Relaxed structures: W5Mo3

In W5Mo3, every Mo atom was replaced by Ti, Nb or Ru. Each began in the structure of W5Mo3, and the atoms and the lattice relaxed within its symmetry.

W5Mo3 (P-4m2), relaxed in PBEsol (our DFT code):
{"group": "P-4m2", "cell": {"a": 5.028, "c": 5.004}, "sites": [["Mo", "1d", 0, 0, 0.5], ["Mo", "2g", 0, 0.5, 0.2505], ["W", "1a", 0, 0, 0], ["W", "4k", 0.2502, 0.5, 0.7508]]}

W5Mo3 (P-4m2), relaxed in WC (Quantum ESPRESSO):
{"group": "P-4m2", "cell": {"a": 5.04, "c": 5.017}, "sites": [["Mo", "1d", 0, 0, 0.5], ["Mo", "2g", 0, 0.5, 0.2505], ["W", "1a", 0, 0, 0], ["W", "4k", 0.2501, 0.5, 0.7508]]}

W5Mo3 (P-4m2), relaxed in mBEEF (VASP):
{"group": "P-4m2", "cell": {"a": 5.008, "c": 4.988}, "sites": [["Mo", "1d", 0, 0, 0.5], ["Mo", "2g", 0, 0.5, 0.2503], ["W", "1a", 0, 0, 0], ["W", "4k", 0.2503, 0.5, 0.751]]}

W5Mo3 (P-4m2), relaxed in r2SCAN+SOC (our DFT code):
{"group": "P-4m2", "cell": {"a": 5.055, "c": 5.026}, "sites": [["Mo", "1d", 0, 0, 0.5], ["Mo", "2g", 0, 0.5, 0.2507], ["W", "1a", 0, 0, 0], ["W", "4k", 0.2502, 0.5, 0.751]]}

W5Mo3 (P-4m2), relaxed in HSE06 (our DFT code):
{"group": "P-4m2", "cell": {"a": 5.037, "c": 5.014}, "sites": [["Mo", "1d", 0, 0, 0.5], ["Mo", "2g", 0, 0.5, 0.2507], ["W", "1a", 0, 0, 0], ["W", "4k", 0.2502, 0.5, 0.751]]}

W5Mo3 (P-4m2), relaxed in HISS (our DFT code):
{"group": "P-4m2", "cell": {"a": 5.026, "c": 5.0}, "sites": [["Mo", "1d", 0, 0, 0.5], ["Mo", "2g", 0, 0.5, 0.2508], ["W", "1a", 0, 0, 0], ["W", "4k", 0.2502, 0.5, 0.751]]}

W5Ti3 (P-4m2), relaxed in PBEsol (our DFT code):
{"group": "P-4m2", "cell": {"a": 5.038, "c": 4.994}, "sites": [["Ti", "1d", 0, 0, 0.5], ["Ti", "2g", 0, 0.5, 0.2584], ["W", "1a", 0, 0, 0], ["W", "4k", 0.2497, 0.5, 0.7552]]}

W5Ti3 (P-4m2), relaxed in r2SCAN+SOC (our DFT code):
{"group": "P-4m2", "cell": {"a": 5.07, "c": 5.028}, "sites": [["Ti", "1d", 0, 0, 0.5], ["Ti", "2g", 0, 0.5, 0.2588], ["W", "1a", 0, 0, 0], ["W", "4k", 0.2497, 0.5, 0.7558]]}

W5Ti3 (P-4m2), relaxed in HSE06 (our DFT code):
{"group": "P-4m2", "cell": {"a": 5.048, "c": 5.038}, "sites": [["Ti", "1d", 0, 0, 0.5], ["Ti", "2g", 0, 0.5, 0.2594], ["W", "1a", 0, 0, 0], ["W", "4k", 0.2493, 0.5, 0.756]]}

W5Ti3 (P-4m2), relaxed in HISS (our DFT code):
{"group": "P-4m2", "cell": {"a": 5.039, "c": 5.033}, "sites": [["Ti", "1d", 0, 0, 0.5], ["Ti", "2g", 0, 0.5, 0.2593], ["W", "1a", 0, 0, 0], ["W", "4k", 0.249, 0.5, 0.7561]]}

W5Nb3 (P-4m2), relaxed in PBEsol (our DFT code):
{"group": "P-4m2", "cell": {"a": 5.114, "c": 5.095}, "sites": [["Nb", "1d", 0, 0, 0.5], ["Nb", "2g", 0, 0.5, 0.245], ["W", "1a", 0, 0, 0], ["W", "4k", 0.2504, 0.5, 0.7469]]}

W5Nb3 (P-4m2), relaxed in WC (Quantum ESPRESSO):
{"group": "P-4m2", "cell": {"a": 5.125, "c": 5.107}, "sites": [["Nb", "1d", 0, 0, 0.5], ["Nb", "2g", 0, 0.5, 0.2448], ["W", "1a", 0, 0, 0], ["W", "4k", 0.2503, 0.5, 0.7468]]}

W5Nb3 (P-4m2), relaxed in mBEEF (VASP):
{"group": "P-4m2", "cell": {"a": 5.094, "c": 5.08}, "sites": [["Nb", "1d", 0, 0, 0.5], ["Nb", "2g", 0, 0.5, 0.2437], ["W", "1a", 0, 0, 0], ["W", "4k", 0.2504, 0.5, 0.7459]]}

W5Nb3 (P-4m2), relaxed in r2SCAN+SOC (our DFT code):
{"group": "P-4m2", "cell": {"a": 5.145, "c": 5.127}, "sites": [["Nb", "1d", 0, 0, 0.5], ["Nb", "2g", 0, 0.5, 0.245], ["W", "1a", 0, 0, 0], ["W", "4k", 0.2505, 0.5, 0.7471]]}

W5Nb3 (P-4m2), relaxed in HSE06 (our DFT code):
{"group": "P-4m2", "cell": {"a": 5.125, "c": 5.123}, "sites": [["Nb", "1d", 0, 0, 0.5], ["Nb", "2g", 0, 0.5, 0.2447], ["W", "1a", 0, 0, 0], ["W", "4k", 0.2501, 0.5, 0.7465]]}

W5Nb3 (P-4m2), relaxed in HISS (our DFT code):
{"group": "P-4m2", "cell": {"a": 5.122, "c": 5.112}, "sites": [["Nb", "1d", 0, 0, 0.5], ["Nb", "2g", 0, 0.5, 0.2448], ["W", "1a", 0, 0, 0], ["W", "4k", 0.25, 0.5, 0.7468]]}

W5Ru3 (P-4m2), relaxed in PBEsol (our DFT code):
{"group": "P-4m2", "cell": {"a": 4.941, "c": 4.909}, "sites": [["Ru", "1d", 0, 0, 0.5], ["Ru", "2g", 0, 0.5, 0.2487], ["W", "1a", 0, 0, 0], ["W", "4k", 0.251, 0.5, 0.7461]]}

W5Ru3 (P-4m2), relaxed in r2SCAN+SOC (our DFT code):
{"group": "P-4m2", "cell": {"a": 4.964, "c": 4.927}, "sites": [["Ru", "1d", 0, 0, 0.5], ["Ru", "2g", 0, 0.5, 0.2481], ["W", "1a", 0, 0, 0], ["W", "4k", 0.2511, 0.5, 0.746]]}

W5Ru3 (P-4m2), relaxed in HSE06 (our DFT code):
{"group": "P-4m2", "cell": {"a": 4.952, "c": 4.893}, "sites": [["Ru", "1d", 0, 0, 0.5], ["Ru", "2g", 0, 0.5, 0.249], ["W", "1a", 0, 0, 0], ["W", "4k", 0.2508, 0.5, 0.7459]]}

W5Ru3 (P-4m2), relaxed in HISS (our DFT code):
{"group": "P-4m2", "cell": {"a": 4.938, "c": 4.879}, "sites": [["Ru", "1d", 0, 0, 0.5], ["Ru", "2g", 0, 0.5, 0.2495], ["W", "1a", 0, 0, 0], ["W", "4k", 0.251, 0.5, 0.7466]]}

W5Nb3 (P-4m2), held on the lattice of W5Mo3, relaxed in r2SCAN (our DFT code):
{"group": "P-4m2", "cell": {"a": 5.052, "c": 5.028}, "sites": [["Nb", "1d", 0, 0, 0.5], ["Nb", "2g", 0, 0.5, 0.2456], ["W", "1a", 0, 0, 0], ["W", "4k", 0.2504, 0.5, 0.7474]]}

W5Nb3 (P-4m2), held on the lattice of W5Mo3, relaxed in PBEsol (our DFT code):
{"group": "P-4m2", "cell": {"a": 5.028, "c": 5.004}, "sites": [["Nb", "1d", 0, 0, 0.5], ["Nb", "2g", 0, 0.5, 0.2459], ["W", "1a", 0, 0, 0], ["W", "4k", 0.2504, 0.5, 0.7476]]}

W5Nb3 (P-4m2), held on the lattice of W5Mo3, relaxed in r2SCAN+SOC (our DFT code):
{"group": "P-4m2", "cell": {"a": 5.055, "c": 5.026}, "sites": [["Nb", "1d", 0, 0, 0.5], ["Nb", "2g", 0, 0.5, 0.246], ["W", "1a", 0, 0, 0], ["W", "4k", 0.2504, 0.5, 0.7478]]}

W5Nb3 (P-4m2), held on the lattice of W5Mo3, relaxed in HSE06 (our DFT code):
{"group": "P-4m2", "cell": {"a": 5.037, "c": 5.014}, "sites": [["Nb", "1d", 0, 0, 0.5], ["Nb", "2g", 0, 0.5, 0.2457], ["W", "1a", 0, 0, 0], ["W", "4k", 0.25, 0.5, 0.7473]]}

W5Nb3 (P-4m2), held on the lattice of W5Mo3, relaxed in HISS (our DFT code):
{"group": "P-4m2", "cell": {"a": 5.025, "c": 5.001}, "sites": [["Nb", "1d", 0, 0, 0.5], ["Nb", "2g", 0, 0.5, 0.246], ["W", "1a", 0, 0, 0], ["W", "4k", 0.2501, 0.5, 0.7476]]}
